Relaxed structures from a DFT study of As on N's site in Si2ON2 (Cmc21)

They can include metastable forms and reference structures, such as a clean host or a free molecule. Learned potentials proposed many of the starting structures, and made any amorphous part.

A periodic cell (AsN31O16Si32, charge +3, net moment 1 μB), relaxed in HSE06:
80
Lattice="8.8846 -5.5009 0 -8.8846 -5.5009 0 0 -5.5009 -9.712" pbc="T T T"
Si -2.816 -12.924 -9.671
Si -1.52 -10.198 -9.694
Si 7.288 -10.178 -9.683
Si -2.829 -7.472 -9.598
O -0.003 -15.444 -9.476
O 0.041 -9.824 -9.471
O -4.391 -12.589 -9.446
N 2.489 -14.452 -9.111
O 4.329 -12.91 -9.036
N -6.903 -11.71 -9.02
N 1.949 -11.667 -9.025
N 2.538 -8.927 -8.982
N -2.442 -14.421 -8.894
N -1.895 -11.685 -8.909
N 6.846 -11.655 -8.871
N -2.38 -8.945 -8.888
Si -5.337 -8.52 -7.86
Si 1.517 -6.628 -7.482
Si 1.558 -11.78 -7.36
Si 2.948 -9.118 -7.32
Si -1.55 -11.853 -7.239
Si -2.667 -9.114 -7.218
Si 6.059 -9.061 -7.232
Si -1.613 -6.285 -7.215
O -4.3 -9.417 -7.089
O 0.043 -12.163 -7.018
O 4.492 -9.428 -7.024
O 0.014 -6.526 -7.036
As -7.917 -9.214 -6.835
N 2.467 -13.22 -6.676
N 2.004 -10.35 -6.563
N 2.512 -7.594 -6.565
N -2.462 -13.074 -6.466
N -2.404 -7.593 -6.474
N -1.859 -10.363 -6.45
N 6.981 -10.292 -6.433
Si 1.596 -10.209 -4.878
Si -6 -7.484 -4.886
Si 2.865 -7.424 -4.87
Si -1.535 -10.206 -4.769
Si -2.846 -7.457 -4.814
Si 5.986 -7.408 -4.805
O -4.443 -7.143 -4.786
O 4.412 -7.041 -4.654
Si -1.656 -4.665 -4.722
Si 1.45 -4.62 -4.721
O 0.042 -9.884 -4.582
O -0.101 -4.36 -4.306
N 1.933 -11.754 -4.169
N 2.533 -8.959 -4.153
N 1.888 -6.186 -4.179
N -6.356 -8.958 -4.103
N -2.47 -8.948 -4.055
N -1.965 -11.7 -4.028
N 6.295 -8.916 -4.022
N -2.017 -6.189 -4.033
Si 2.867 -9.125 -2.48
Si -7.353 -6.384 -2.479
Si 1.54 -6.312 -2.494
Si -2.842 -9.095 -2.384
Si 7.283 -6.364 -2.363
Si -1.581 -6.342 -2.382
Si 2.921 -3.586 -2.434
Si -2.924 -3.596 -2.348
O -4.416 -9.416 -2.151
O 0.002 -6.655 -2.17
O 8.859 -6.736 -2.166
O 4.401 -9.452 -2.098
N 1.889 -10.347 -1.753
N 2.543 -7.542 -1.794
N -6.355 -7.572 -1.71
N 1.96 -4.823 -1.723
N -1.95 -10.35 -1.624
N -2.461 -7.598 -1.621
N 6.281 -7.563 -1.567
N -1.956 -4.827 -1.628
Si 2.743 -7.409 -0.151
Si -7.34 -4.725 -0.088
Si 1.587 -4.633 -0.064
Si 2.965 -1.941 -0.066

A periodic cell (AsN31O16Si32, charge +2), relaxed in HSE06:
80
Lattice="8.8846 -5.5009 0 -8.8846 -5.5009 0 0 -5.5009 -9.712" pbc="T T T"
Si -2.828 -12.956 -9.673
Si -1.569 -10.19 -9.699
Si 7.361 -10.183 -9.7
Si -2.826 -7.416 -9.681
O 0.065 -15.36 -9.516
O 4.487 -12.546 -9.454
O -4.405 -12.652 -9.413
O 0.007 -9.873 -9.441
N 2.669 -14.466 -9.157
N -6.895 -11.701 -9.026
N 1.974 -11.722 -8.988
N 2.487 -8.943 -8.955
N -2.413 -14.448 -8.902
N -1.944 -11.688 -8.926
N 6.992 -11.682 -8.905
N -2.468 -8.931 -8.931
Si -5.836 -9.107 -7.524
Si 1.539 -6.637 -7.489
Si -1.584 -11.837 -7.26
Si 1.548 -11.834 -7.342
Si -2.787 -9.102 -7.267
Si 2.937 -9.146 -7.304
Si 6.062 -9.079 -7.242
Si -1.6 -6.3 -7.23
O 0.002 -12.148 -7.04
O -4.385 -9.468 -7.021
O 4.491 -9.439 -7.044
O 0.051 -6.47 -6.986
As -7.989 -9.351 -6.739
N 2.332 -13.277 -6.568
N 2.512 -7.607 -6.554
N -2.484 -13.078 -6.487
N 2.007 -10.386 -6.547
N -1.913 -10.338 -6.493
N -2.428 -7.6 -6.498
N 6.962 -10.318 -6.424
Si 1.597 -10.214 -4.871
Si -6.048 -7.518 -4.852
Si 2.848 -7.412 -4.855
Si -1.547 -10.206 -4.817
Si -2.88 -7.487 -4.834
Si 5.97 -7.41 -4.825
O -4.48 -7.212 -4.781
O 4.4 -7.014 -4.658
Si -1.698 -4.693 -4.709
O 0.033 -9.886 -4.623
Si 1.353 -4.626 -4.611
N -1.943 -11.71 -4.07
N 1.951 -11.743 -4.145
N -2.48 -8.97 -4.067
N 2.528 -8.954 -4.147
N 6.248 -8.93 -4.061
N 1.854 -6.202 -4.141
O -0.184 -4.415 -4.138
N -6.418 -8.974 -4.041
N -2.067 -6.22 -4.035
Si 2.885 -9.095 -2.47
Si -7.303 -6.38 -2.463
Si -2.847 -9.125 -2.392
Si -1.606 -6.362 -2.384
Si 1.525 -6.357 -2.442
Si 7.338 -6.366 -2.407
Si -2.9 -3.585 -2.369
Si 2.909 -3.626 -2.393
O 0.025 -12.215 -2.189
O -4.419 -9.467 -2.158
O -0.029 -6.693 -2.164
O 4.423 -9.412 -2.108
N 1.948 -10.353 -1.757
N -6.339 -7.594 -1.691
N 2.518 -7.564 -1.749
N 1.939 -4.853 -1.678
N -1.913 -10.358 -1.644
N -2.495 -7.62 -1.627
N 6.414 -7.588 -1.631
N -1.976 -4.846 -1.641
Si 2.948 -7.39 -0.106
Si -7.27 -4.679 -0.104
Si 1.562 -4.698 -0.015
Si 2.948 -1.971 -0.045

A periodic cell (AsN31O16Si32, charge +3, net moment 1 μB), relaxed in DD-RSH-CAM:
80
Lattice="8.8846 -5.5009 0 -8.8846 -5.5009 0 0 -5.5009 -9.712" pbc="T T T"
Si -2.815 -12.937 -9.668
Si -1.531 -10.21 -9.691
Si 7.291 -10.186 -9.678
Si -2.814 -7.479 -9.596
O 0 -15.499 -9.501
O -4.394 -12.661 -9.482
O 0.036 -9.899 -9.505
N 2.471 -14.444 -9.095
O 4.327 -12.951 -9.057
N -6.876 -11.702 -9
N 1.978 -11.663 -9.012
N 2.499 -8.922 -8.968
N -2.413 -14.419 -8.882
N -1.934 -11.681 -8.896
N 6.826 -11.653 -8.862
N -2.35 -8.938 -8.877
Si -5.339 -8.504 -7.866
Si 1.506 -6.613 -7.476
Si 1.563 -11.769 -7.358
Si 2.933 -9.103 -7.316
Si -1.55 -11.847 -7.238
Si -2.666 -9.111 -7.215
Si 6.057 -9.054 -7.23
Si -1.621 -6.282 -7.213
O 0.045 -12.12 -7.058
O -4.29 -9.372 -7.111
O 4.482 -9.343 -7.058
O 0.005 -6.468 -7.078
As -7.892 -9.2 -6.82
N 2.457 -13.22 -6.672
N 2.028 -10.355 -6.551
N -2.426 -13.084 -6.453
N -2.371 -7.603 -6.461
N 2.466 -7.596 -6.55
N -1.877 -10.368 -6.442
N 6.924 -10.31 -6.422
Si 1.601 -10.218 -4.874
Si -5.992 -7.491 -4.879
Si 2.86 -7.432 -4.869
Si -1.535 -10.218 -4.768
Si -2.836 -7.471 -4.81
Si 5.993 -7.419 -4.804
O -4.434 -7.221 -4.805
O 4.414 -7.114 -4.687
Si -1.671 -4.68 -4.726
Si 1.459 -4.629 -4.708
O 0.044 -9.957 -4.607
O -0.103 -4.427 -4.376
N 1.978 -11.744 -4.154
N 1.926 -6.176 -4.161
N -6.393 -8.942 -4.082
N 2.497 -8.95 -4.138
N -1.997 -11.694 -4.017
N -2.429 -8.945 -4.042
N 6.33 -8.912 -4.01
N -2.051 -6.186 -4.019
Si 2.861 -9.114 -2.475
Si -7.345 -6.374 -2.474
Si 1.546 -6.3 -2.487
Si -2.833 -9.085 -2.382
Si 7.281 -6.353 -2.362
Si -1.587 -6.332 -2.378
Si 2.918 -3.573 -2.425
Si -2.919 -3.586 -2.347
O -0.024 -12.172 -2.205
O -4.412 -9.343 -2.194
O 0 -6.584 -2.207
O 4.4 -9.382 -2.133
N 2.503 -7.549 -1.777
N 1.924 -10.352 -1.735
N -6.392 -7.579 -1.69
N 1.994 -4.828 -1.706
N -1.98 -10.355 -1.61
N -2.425 -7.605 -1.607
N 6.314 -7.568 -1.558
N -1.991 -4.833 -1.614
Si 2.739 -7.412 -0.145
Si -7.333 -4.732 -0.08
Si 1.586 -4.643 -0.059
Si 2.953 -1.951 -0.057

A periodic cell (AsN31O16Si32, charge +2), relaxed in DD-RSH-CAM:
80
Lattice="8.8846 -5.5009 0 -8.8846 -5.5009 0 0 -5.5009 -9.712" pbc="T T T"
Si -2.825 -12.966 -9.669
Si -1.572 -10.203 -9.696
Si 7.359 -10.19 -9.692
Si -2.814 -7.424 -9.679
O 0.065 -15.425 -9.538
O -4.406 -12.723 -9.451
O 4.493 -12.611 -9.489
O 0.009 -9.949 -9.478
N 2.642 -14.454 -9.148
N -6.87 -11.702 -9.009
N 2.008 -11.715 -8.977
N -2.385 -14.443 -8.887
N -1.978 -11.684 -8.912
N 6.963 -11.675 -8.892
N -2.424 -8.924 -8.919
N 2.459 -8.942 -8.945
Si -5.825 -9.066 -7.533
Si 1.529 -6.619 -7.481
Si -1.582 -11.836 -7.257
Si 1.553 -11.825 -7.342
Si -2.767 -9.093 -7.264
Si 2.924 -9.137 -7.303
Si 6.06 -9.072 -7.238
Si -1.604 -6.293 -7.225
O 0.007 -12.105 -7.078
O -4.371 -9.393 -7.063
O 4.482 -9.363 -7.075
O 0.047 -6.41 -7.021
As -7.952 -9.355 -6.716
N 2.321 -13.273 -6.564
N -2.454 -13.085 -6.473
N 2.029 -10.392 -6.537
N -1.938 -10.349 -6.482
N -2.39 -7.607 -6.482
N 2.468 -7.613 -6.543
N 6.918 -10.329 -6.413
Si 1.602 -10.225 -4.868
Si 2.837 -7.421 -4.852
Si -1.551 -10.217 -4.815
Si -6.046 -7.527 -4.846
Si -2.875 -7.498 -4.83
Si 5.971 -7.419 -4.822
O -4.477 -7.293 -4.809
O 0.034 -9.961 -4.652
O 4.395 -7.082 -4.69
Si -1.716 -4.706 -4.708
Si 1.346 -4.632 -4.599
O -0.194 -4.476 -4.175
N -1.979 -11.702 -4.057
N 1.993 -11.736 -4.131
N -2.443 -8.963 -4.054
N 2.493 -8.948 -4.133
N 1.881 -6.191 -4.126
N -6.456 -8.962 -4.022
N 6.278 -8.923 -4.047
N -2.11 -6.215 -4.019
Si 2.879 -9.087 -2.465
Si -7.295 -6.371 -2.459
Si -2.84 -9.115 -2.389
Si -1.613 -6.353 -2.381
Si 7.333 -6.354 -2.405
Si 1.526 -6.35 -2.437
Si -2.893 -3.574 -2.365
Si 2.904 -3.614 -2.389
O 0.026 -12.142 -2.231
O -4.419 -9.394 -2.198
O -0.032 -6.631 -2.197
O 4.424 -9.337 -2.14
N 1.984 -10.361 -1.737
N -6.375 -7.601 -1.672
N 2.484 -7.571 -1.736
N 1.969 -4.86 -1.669
N -1.945 -10.363 -1.627
N -2.46 -7.626 -1.613
N 6.453 -7.595 -1.619
N -2.005 -4.851 -1.629
Si 2.947 -7.395 -0.11
Si -7.266 -4.69 -0.094
Si 1.569 -4.708 -0.014
Si 2.938 -1.983 -0.038
